Crystal record: Cr2Ni3Ir3 (Fmmm)

This crystal was derived from CrIr3 (Pm-3m) by replacing 50% of the Ir by Co in an ordered pattern, then replacing Co by Ni.

The geometry is from r2SCAN (500 eV cutoff) under symmetry constraints. Values from PBEsol follow a separate relaxation.

Computing times, on virtual CPUs of a shared AMD EPYC server
Method | k-points | One run
r2SCAN | 10×10×10 | 2.9 min on 2 CPUs
PBEsol | 10×10×10 | 95 s on 2 CPUs
PBEsol+DMFT (w2dynamics) | 8×8×8 | not given
One run is the wall time to compute the 8-atom cell from scratch, at fixed geometry with those k-points, plus any analysis of its bands, orbitals and charges, which differs between methods. DMFT's k-points and times are for primitive cells, which can have fewer atoms, and one run covers its bands and all the iterations of its loop.

r2SCAN tends to overstate a metal's moments. Bulk Cr2Ni3Ir3 was computed with parallel spins. At its relaxed geometry under PBEsol, the lower of two antiparallel starts ends about 70 meV per magnetic atom higher, and no other order was tried. That test may not hold for r2SCAN, which finds much larger moments.

The crystal is orthorhombic (Fmmm). Its primitive cell in JSON:
{"lattice_angstrom": [[3.6184, 3.7272, 0.0], [0.0, 3.7272, -3.717], [0.0, 3.7272, 3.717]], "species": ["Cr", "Cr", "Ni", "Ni", "Ni", "Ir", "Ir", "Ir"], "fractional": [[0.0, 0.0, 0.0], [0.0, 0.5, 0.5], [0.0, 0.5, 0.0], [0.0, 0.0, 0.5], [0.5, 0.0, 0.0], [0.5, 0.5, 0.5], [0.5, 0.0, 0.5], [0.5, 0.5, 0.0]]}

Formation energy (eV/atom): r2SCAN gives −0.096, PBEsol gives −0.085
Spin moment per atom (μB): r2SCAN gives 0.35, PBEsol gives 0.33
Volume per atom (Å³): r2SCAN gives 12.53, PBEsol gives 12.17
Bulk modulus (GPa): PBEsol gives 284

It has no band gap in r2SCAN, and the states at the Fermi level are mainly Ni d, Ir d and Cr d. The hybrid HISS in a DFT program has no result, as its electronic state failed the program's own checks. The hybrid HSE06 in a DFT program has no result, as its electronic state failed the program's own checks. Dynamical mean-field theory (PBEsol+DMFT in w2dynamics; U = 4.5 eV and J = 0.7 eV on Cr d; U = 8.5 eV and J = 0.93 eV on Ni d) describes the paramagnet at 600 K. Such results depend on U and J. The paramagnet is a metal whose quasiparticles are damped, so its mass enhancement is rough. It has a mass enhancement of 2.3 and unscreened d moments of up to 1.6 μB.

At 0 K, the machine-learned potential PET-OMat-S finds no imaginary vibration in a supercell of 64 atoms.